Magnetic moments of CuV2O5 (Cmcm)

The starting structure is that of LiV2O5 (Cmcm), with Li replaced by Cu.

VASP relaxed the atoms and the lattice in PBE+U, with PBE PAW potentials (O, V_pv, Cu), a 520 eV cutoff, Gaussian smearing of 0.05 eV, U = 3.25 eV on V d and 7×7×2 k-points along the computed cell's own vectors. r2SCAN was run once at that geometry, with no U, from the same starting spins. The spins are collinear and spin–orbit coupling is left out, so no moment has an orbital part. An atom's moment is the part within a sphere round it, so the atoms' moments needn't add up to the cell's. In a test, such moments on V to Ni lay typically 0.2 to 0.4 μB from measured ordered moments. In a test, a search of spin orders like the one below ended with antiparallel spins for three in four known antiferromagnets, and with parallel ones for seven in eight ferromagnets.

Computing times, on virtual CPUs of a shared server
Method | k-points | Work | Runs | Total CPU time
PBE+U (VASP) | 7×7×2 | 1 cell of 16 atoms, relaxed | 8 | 12 h
r2SCAN (VASP) | 7×7×2 | 1 cell of 16 atoms, fixed geometry | 1 | 5.4 h
A total includes any relaxation, mostly from another method's geometry, and further runs for band edges, spin states, other properties or references, whose cells and meshes can differ.

A machine-learned potential finds that the relaxed structure, once disturbed, distorts and gains about 12 meV per atom or more. In a metal, r2SCAN tends to overstate moments. The PBE+U formation energy is against the pure elements, each relaxed by the same method but with no U on V. It includes the fitted corrections of Wang et al. (2021) that the Materials Project uses: −0.687 eV for each O and −1.700 eV for each V. In a test on known compounds, such values lay typically 0.05 eV per atom from measured enthalpies, and over 0.18 in one case of ten. It doesn't show whether the crystal is stable against other compounds.

The crystal is orthorhombic (Cmcm). Its 16-atom cell in POSCAR format:
CuV2O5
1.0
1.8153 -5.1153 0
1.8153 5.1153 0
0 0 11.5929
O V Cu
10 4 2
Direct
0.0502 0.9498 0.1294
0.2951 0.7049 0.25
0.7049 0.2951 0.75
0.7678 0.2322 0.0712
0.9498 0.0502 0.6294
0.0502 0.9498 0.3706
0.2322 0.7678 0.9288
0.2322 0.7678 0.5712
0.7678 0.2322 0.4288
0.9498 0.0502 0.8706
0.7907 0.2093 0.6006
0.7907 0.2093 0.8994
0.2093 0.7907 0.1006
0.2093 0.7907 0.3994
0.086 0.914 0.75
0.914 0.086 0.25

Spin moments in μB, in the same order of atoms:
PBE+U: −0.10 −0.13 −0.13 −0.04 −0.10 −0.10 −0.04 −0.04 −0.04 −0.10 0.85 0.85 0.85 0.85 −0.33 −0.33
r2SCAN: −0.09 −0.10 −0.10 −0.01 −0.09 −0.09 −0.01 −0.01 −0.01 −0.09 0.73 0.73 0.73 0.73 −0.22 −0.22

Net spin moment of the 16-atom cell: PBE+U gives 2.00 μB, r2SCAN gives 2.00 μB
Formation energy: PBE+U gives −2.007 eV/atom
Volume: PBE+U gives 13.46 Å³ per atom

In PBE+U the state given has parallel spins, and no gap or one of under 0.1 eV. Its spins started with sizes of 3 μB on V and 1 μB on Cu. The crystal was first relaxed from a start with parallel spins, and two other patterns of signs were then tried at that geometry. The first state is the one given. The nearest other had antiparallel spins that cancel, and lay 73 meV per atom of V above it. An order that wasn't tried may lie lower. The relaxation kept the symmetry of the atoms and their starting spins. Any distortions of under 0.02 Å were then averaged out.